Relaxed structures: HoAu2In

Films of HoAu2In with (110) faces were cut to different thicknesses. Each has the bulk's composition, and bare surfaces. The in-plane lattice was held at the bulk's, and all atoms relaxed.

HoAu2In (Fm-3m), spin-polarized, relaxed in PBEsol:
{"group": "Fm-3m", "cell": {"a": 6.895}, "sites": [["Au", "8c", 0.25, 0.25, 0.25], ["Ho", "4a", 0, 0, 0], ["In", "4b", 0, 0, 0.5]]}

The (110) surface of HoAu2In (Fm-3m), 4.9 Å film, spin-polarized, relaxed in PBEsol:
8
Lattice="4.8759 0 0 0 6.8955 0 0 0 15.4377" pbc="T T F"
Au 0 1.547 6.501
Ho 2.438 3.448 6.467
Au 0 5.349 6.501
In 2.438 0 6.68
In 0 3.448 8.758
Au 2.438 1.901 8.937
Au 2.438 4.995 8.937
Ho 0 0 8.971

The (110) surface of HoAu2In (Fm-3m), 4.9 Å film, spin-polarized, relaxed in r2SCAN:
8
Lattice="4.9301 0 0 0 6.9722 0 0 0 15.4377" pbc="T T F"
Au 0 1.576 6.458
Ho 2.465 3.486 6.503
Au 0 5.396 6.458
In 2.465 0 6.61
In 0 3.486 8.827
Ho 0 0 8.934
Au 2.465 1.91 8.98
Au 2.465 5.062 8.98

The (110) surface of HoAu2In (Fm-3m), 9.8 Å film, spin-polarized, relaxed in PBEsol:
16
Lattice="4.8759 0 0 0 6.8955 0 0 0 20.3131" pbc="T T F"
Ho 2.438 3.448 6.408
In 2.438 0 6.514
Au 0 1.666 6.536
Au 0 5.229 6.536
Ho 0 0 8.943
Au 2.438 1.779 8.89
Au 2.438 5.117 8.89
In 0 3.448 8.964
In 2.438 0 11.349
Au 0 1.669 11.423
Ho 2.438 3.448 11.37
Au 0 5.226 11.423
Au 2.438 1.781 13.777
In 0 3.448 13.799
Au 2.438 5.114 13.777
Ho 0 0 13.905
